HfZr4N5 (I4/m)

The starting structure is that of ZrN (Fm-3m), with 1/5 of the Zr replaced by Hf in one ordered arrangement.

PBEsol: plane-wave DFT (Quantum ESPRESSO), gave the structure
PET-OMat-S: machine-learned potential, relaxed for itself

Computing times, on virtual CPUs of a shared server
Method | k-points | One run
PBEsol (Quantum ESPRESSO) | 7×7×7 | 1.7 min on 8 CPUs
PET-OMat-S | n/a | under 1 s on 1 CPU
One run is the wall time to compute the 10-atom cell from scratch, at fixed geometry with those k-points, plus any analysis of its bands, orbitals and charges, which differs between methods.

The density of states is a broadened average over interpolated bands, and can be 20% or more from the value at the Fermi level itself.

The crystal is tetragonal, I4/m (No. 87), with a = 7.183 Å, c = 4.536 Å. Its sites are N 8h (0.295, 0.099, 0), 2b (0, 0, 1/2); Zr 8h (0.200, 0.401, 0); Hf 2a (0, 0, 0).

At 0 K, PBEsol in the program VASP finds no imaginary vibration at the zone centre.

Property | PBEsol | PET-OMat-S
Formation energy (eV/atom) | −1.973 | −1.818
Volume per atom (Å³) | 11.70 | 12.04
Bulk modulus (GPa) | n/a | 240
Density of states at E_F (states/eV per atom) | 0.32 | n/a
Highest phonon at Γ (cm⁻¹) | n/a | 480

It has no band gap in PBEsol, and the states at the Fermi level are mainly Zr d.